Relaxed structures: Pt2CuAl

In Pt2CuAl, one Cu atom in 8 was replaced by Cd, Sn or Sb. All runs used one cell of 32 atoms, in which the atoms and the lattice relaxed.

Cd substituting for Cu in Pt2CuAl (P4/mmm), 1 in 8, relaxed in r2SCAN:
{"group": "I4/mmm", "cell": {"a": 7.964, "c": 14.129}, "sites": [["Al", "8f", 0.25, 0.25, 0.25], ["Al", "8h", 0.2422, 0.2422, 0.5], ["Cd", "2a", 0, 0, 0], ["Cu", "2b", 0, 0, 0.5], ["Cu", "4c", 0, 0.5, 0], ["Cu", "4d", 0, 0.5, 0.25], ["Cu", "4e", 0, 0, 0.2495], ["Pt", "16n", 0, 0.2493, 0.3742], ["Pt", "16n", 0, 0.2547, 0.1282]]}

Cd substituting for Cu in Pt2CuAl (P4/mmm), 1 in 8, relaxed in PBEsol:
{"group": "I4/mmm", "cell": {"a": 7.915, "c": 14.149}, "sites": [["Al", "8f", 0.25, 0.25, 0.25], ["Al", "8h", 0.2426, 0.2426, 0.5], ["Cd", "2a", 0, 0, 0], ["Cu", "2b", 0, 0, 0.5], ["Cu", "4c", 0, 0.5, 0], ["Cu", "4d", 0, 0.5, 0.25], ["Cu", "4e", 0, 0, 0.2496], ["Pt", "16n", 0, 0.2493, 0.3743], ["Pt", "16n", 0, 0.2545, 0.128]]}

Cd substituting for Cu in Pt2CuAl (P4/mmm), 1 in 8, relaxed in r2SCAN+D3(BJ):
{"group": "I4/mmm", "cell": {"a": 7.925, "c": 14.039}, "sites": [["Al", "8f", 0.25, 0.25, 0.25], ["Al", "8h", 0.2425, 0.2425, 0.5], ["Cd", "2a", 0, 0, 0], ["Cu", "2b", 0, 0, 0.5], ["Cu", "4c", 0, 0.5, 0], ["Cu", "4d", 0, 0.5, 0.25], ["Cu", "4e", 0, 0, 0.2495], ["Pt", "16n", 0, 0.2493, 0.3742], ["Pt", "16n", 0, 0.2546, 0.1282]]}

Sn substituting for Cu in Pt2CuAl (P4/mmm), 1 in 8, relaxed in r2SCAN:
{"group": "I4/mmm", "cell": {"a": 7.967, "c": 14.189}, "sites": [["Al", "8f", 0.25, 0.25, 0.25], ["Al", "8h", 0.2357, 0.2357, 0.5], ["Cu", "2b", 0, 0, 0.5], ["Cu", "4c", 0, 0.5, 0], ["Cu", "4d", 0, 0.5, 0.25], ["Cu", "4e", 0, 0, 0.2497], ["Pt", "16n", 0, 0.25, 0.373], ["Pt", "16n", 0, 0.2538, 0.1257], ["Sn", "2a", 0, 0, 0]]}

Sn substituting for Cu in Pt2CuAl (P4/mmm), 1 in 8, relaxed in PBEsol:
{"group": "I4/mmm", "cell": {"a": 7.92, "c": 14.209}, "sites": [["Al", "8f", 0.25, 0.25, 0.25], ["Al", "8h", 0.2357, 0.2357, 0.5], ["Cu", "2b", 0, 0, 0.5], ["Cu", "4c", 0, 0.5, 0], ["Cu", "4d", 0, 0.5, 0.25], ["Cu", "4e", 0, 0, 0.2493], ["Pt", "16n", 0, 0.2499, 0.3729], ["Pt", "16n", 0, 0.254, 0.1257], ["Sn", "2a", 0, 0, 0]]}

Sn substituting for Cu in Pt2CuAl (P4/mmm), 1 in 8, relaxed in r2SCAN+D3(BJ):
{"group": "I4/mmm", "cell": {"a": 7.928, "c": 14.1}, "sites": [["Al", "8f", 0.25, 0.25, 0.25], ["Al", "8h", 0.2361, 0.2361, 0.5], ["Cu", "2b", 0, 0, 0.5], ["Cu", "4c", 0, 0.5, 0], ["Cu", "4d", 0, 0.5, 0.25], ["Cu", "4e", 0, 0, 0.2495], ["Pt", "16n", 0, 0.25, 0.373], ["Pt", "16n", 0, 0.2538, 0.1258], ["Sn", "2a", 0, 0, 0]]}

Sb substituting for Cu in Pt2CuAl (P4/mmm), 1 in 8, relaxed in r2SCAN:
{"group": "I4/mmm", "cell": {"a": 7.964, "c": 14.237}, "sites": [["Al", "8f", 0.25, 0.25, 0.25], ["Al", "8h", 0.2333, 0.2333, 0.5], ["Cu", "2b", 0, 0, 0.5], ["Cu", "4c", 0, 0.5, 0], ["Cu", "4d", 0, 0.5, 0.25], ["Cu", "4e", 0, 0, 0.2499], ["Pt", "16n", 0, 0.2501, 0.3727], ["Pt", "16n", 0, 0.2534, 0.1253], ["Sb", "2a", 0, 0, 0]]}

Sb substituting for Cu in Pt2CuAl (P4/mmm), 1 in 8, relaxed in PBEsol:
{"group": "I4/mmm", "cell": {"a": 7.913, "c": 14.271}, "sites": [["Al", "8f", 0.25, 0.25, 0.25], ["Al", "8h", 0.2335, 0.2335, 0.5], ["Cu", "2b", 0, 0, 0.5], ["Cu", "4c", 0, 0.5, 0], ["Cu", "4d", 0, 0.5, 0.25], ["Cu", "4e", 0, 0, 0.2495], ["Pt", "16n", 0, 0.2499, 0.3727], ["Pt", "16n", 0, 0.2537, 0.1253], ["Sb", "2a", 0, 0, 0]]}

Sb substituting for Cu in Pt2CuAl (P4/mmm), 1 in 8, relaxed in r2SCAN+D3(BJ):
{"group": "I4/mmm", "cell": {"a": 7.924, "c": 14.15}, "sites": [["Al", "8f", 0.25, 0.25, 0.25], ["Al", "8h", 0.2338, 0.2338, 0.5], ["Cu", "2b", 0, 0, 0.5], ["Cu", "4c", 0, 0.5, 0], ["Cu", "4d", 0, 0.5, 0.25], ["Cu", "4e", 0, 0, 0.2498], ["Pt", "16n", 0, 0.2501, 0.3727], ["Pt", "16n", 0, 0.2535, 0.1253], ["Sb", "2a", 0, 0, 0]]}
